Relaxed structures: Sc2GaN3

In Sc2GaN3, one Sc atom in 12 was replaced by Mg or Cd. All runs used one cell of 36 atoms, in which the atoms and the lattice relaxed.

Mg substituting for Sc in Sc2GaN3 (Cmc21), 1 in 12, relaxed in r2SCAN:
36
Lattice="5.3486 3.0926 -4.5666 -5.3503 3.0938 -4.5677 -0.0003 6.1864 4.5672" pbc="T T T"
N -1.911 5.08 -7.286
N 0.065 8.188 -7.164
N 1.769 5.248 -7.147
N -3.431 4.194 -4.967
N 1.898 7.289 -4.952
N 3.579 4.04 -4.88
N -0.074 4.182 -4.865
N -1.772 7.119 -4.925
N -0.061 10.348 -4.868
Sc 1.796 5.219 -4.83
Sc 0.038 8.208 -4.782
Ga -1.799 5.174 -4.649
N -1.904 5.113 -2.65
N 3.446 8.165 -2.67
N 0.068 2.022 -2.577
N 1.768 5.239 -2.597
N 0.072 8.221 -2.577
N -3.603 8.34 -2.577
Sc 3.547 4.051 -2.539
Sc -0.072 4.161 -2.536
Mg -1.799 7.177 -2.508
Sc -0.067 10.334 -2.546
Ga -3.548 4.148 -2.414
Ga 1.779 7.22 -2.429
N 1.898 7.271 -0.403
Sc 0.069 2.038 -0.265
N -0.059 4.17 -0.294
Sc 0.048 8.223 -0.288
Sc -3.531 8.299 -0.294
Ga -1.791 5.163 -0.158
Sc 1.821 5.2 -0.212
N -1.767 7.132 -0.241
Ga 3.553 8.234 -0.164
Sc -0.058 4.131 2.031
Sc -1.797 7.151 2.009
Ga 1.795 7.219 2.14

Mg substituting for Sc in Sc2GaN3 (Cmc21), 1 in 12, relaxed in PBEsol:
36
Lattice="5.3553 3.0985 -4.481 -5.3543 3.0951 -4.4821 0.0024 6.193 4.4811" pbc="T T T"
N -1.907 5.085 -7.11
N 1.773 5.24 -7.001
N 0.055 8.202 -7.011
N 3.586 4.062 -4.772
N -3.435 4.194 -4.825
N -0.058 4.181 -4.76
N -1.769 7.137 -4.809
N 1.9 7.293 -4.809
N -0.04 10.355 -4.766
Sc 1.803 5.227 -4.745
Sc 0.045 8.22 -4.708
Ga -1.788 5.179 -4.601
N 3.456 8.181 -2.571
N 0.055 2.029 -2.517
Sc 3.551 4.052 -2.498
Sc -0.07 4.159 -2.497
N -1.9 5.115 -2.548
N 1.77 5.23 -2.529
Mg -1.801 7.192 -2.487
N 0.071 8.247 -2.52
N -3.62 8.342 -2.52
Sc -0.063 10.349 -2.508
Ga -3.56 4.142 -2.42
Ga 1.778 7.227 -2.439
N 1.896 7.279 -0.352
Sc 0.072 2.04 -0.266
N -0.043 4.164 -0.277
Sc 0.052 8.231 -0.291
Sc -3.528 8.308 -0.297
Ga -1.782 5.175 -0.228
Sc 1.824 5.208 -0.224
N -1.763 7.151 -0.232
Ga 3.567 8.249 -0.214
Sc -0.063 4.137 1.982
Sc -1.797 7.154 1.966
Ga 1.79 7.225 2.05

Cd substituting for Sc in Sc2GaN3 (Cmc21), 1 in 12, relaxed in r2SCAN:
36
Lattice="5.3567 3.0952 -4.6317 -5.3548 3.0877 -4.6346 0.0056 6.189 4.6374" pbc="T T T"
N -1.914 5.077 -7.409
N 1.773 5.249 -7.261
N 0.074 8.179 -7.294
N -3.446 4.185 -5.083
N -1.767 7.101 -5.067
N 1.91 7.296 -5.059
N 3.585 4.036 -4.962
N -0.06 4.18 -4.96
Sc 1.8 5.222 -4.891
N -0.056 10.34 -4.937
Sc 0.048 8.203 -4.828
Ga -1.801 5.141 -4.745
N -1.912 5.011 -2.775
N 1.776 5.251 -2.658
N 3.463 8.16 -2.706
N 0.062 2.041 -2.625
Sc 3.556 4.063 -2.582
Sc -0.061 4.166 -2.565
N 0.192 8.276 -2.622
N -3.71 8.401 -2.629
Sc -0.046 10.351 -2.568
Cd -1.793 7.199 -2.525
Ga -3.565 4.132 -2.427
Ga 1.823 7.206 -2.409
N 1.912 7.263 -0.408
Sc 0.068 2.045 -0.26
N -0.063 4.176 -0.312
Sc 0.065 8.231 -0.271
Sc -3.543 8.298 -0.281
Sc 1.819 5.191 -0.192
N -1.759 7.119 -0.161
Ga -1.794 5.136 -0.077
Ga 3.565 8.231 -0.129
Sc -0.064 4.118 2.087
Sc -1.791 7.158 2.068
Ga 1.787 7.26 2.188

Cd substituting for Sc in Sc2GaN3 (Cmc21), 1 in 12, relaxed in PBEsol:
36
Lattice="5.3704 3.1025 -4.5267 -5.3666 3.0916 -4.5295 0.0075 6.1973 4.5302" pbc="T T T"
N -1.91 5.086 -7.198
N 1.784 5.244 -7.084
N 0.059 8.197 -7.099
N -3.458 4.189 -4.921
N -1.767 7.12 -4.921
N 1.911 7.299 -4.896
N 3.595 4.06 -4.827
N -0.045 4.181 -4.827
Sc 1.804 5.23 -4.789
N -0.037 10.352 -4.815
Ga -1.794 5.141 -4.671
Sc 0.056 8.221 -4.744
N -1.911 5.033 -2.652
N 0.045 2.047 -2.553
N 1.782 5.24 -2.566
N 3.475 8.183 -2.607
N -3.726 8.405 -2.555
Sc 3.565 4.065 -2.539
Sc -0.062 4.169 -2.519
Cd -1.796 7.233 -2.504
N 0.188 8.301 -2.548
Sc -0.04 10.37 -2.527
Ga -3.582 4.13 -2.416
Ga 1.823 7.214 -2.406
N 1.914 7.278 -0.357
Sc 0.072 2.047 -0.265
N -0.047 4.169 -0.288
Sc 0.067 8.242 -0.284
Sc -3.545 8.307 -0.297
Sc 1.822 5.202 -0.21
N -1.759 7.133 -0.173
Ga 3.586 8.247 -0.177
Ga -1.786 5.144 -0.138
Sc -0.069 4.127 2.019
Sc -1.795 7.168 2.014
Ga 1.783 7.271 2.088
